Relaxed structures: NiCo2S4

In NiCo2S4, one Co atom in 8 was replaced by Sn or Pt. All runs used one cell of 28 atoms, in which the atoms and the lattice relaxed.

Sn substituting for Co in NiCo2S4 (I41/amd), 1 in 8, relaxed in PBEsol:
{"group": "P2/m", "cell": {"a": 6.656, "b": 6.568, "c": 9.332, "beta": 91.01}, "sites": [["Co", "1d", 0.5, 0, 0], ["Co", "1f", 0, 0.5, 0.5], ["Co", "1h", 0.5, 0.5, 0.5], ["Co", "4o", 0.2566, 0.254, 0.7442], ["Ni", "2m", 0.257, 0, 0.378], ["Ni", "2n", 0.2461, 0.5, 0.1337], ["S", "2m", 0.031, 0, 0.7314], ["S", "2m", 0.4826, 0, 0.7567], ["S", "2n", 0.0206, 0.5, 0.7381], ["S", "2n", 0.4842, 0.5, 0.7348], ["S", "4o", 0.253, 0.273, 0.5073], ["S", "4o", 0.2768, 0.2512, 0.9847], ["Sn", "1a", 0, 0, 0]]}

Pt substituting for Co in NiCo2S4 (I41/amd), 1 in 8, relaxed in PBEsol:
{"group": "P2/m", "cell": {"a": 6.579, "b": 6.524, "c": 9.276, "beta": 90.62}, "sites": [["Co", "1d", 0.5, 0, 0], ["Co", "1f", 0, 0.5, 0.5], ["Co", "1h", 0.5, 0.5, 0.5], ["Co", "4o", 0.2551, 0.2542, 0.7464], ["Ni", "2m", 0.2511, 0, 0.3761], ["Ni", "2n", 0.2479, 0.5, 0.1277], ["Pt", "1a", 0, 0, 0], ["S", "2m", 0.0265, 0, 0.7467], ["S", "2m", 0.4838, 0, 0.7582], ["S", "2n", 0.0187, 0.5, 0.7397], ["S", "2n", 0.4855, 0.5, 0.7377], ["S", "4o", 0.2511, 0.2701, 0.508], ["S", "4o", 0.2634, 0.2413, 0.9865]]}
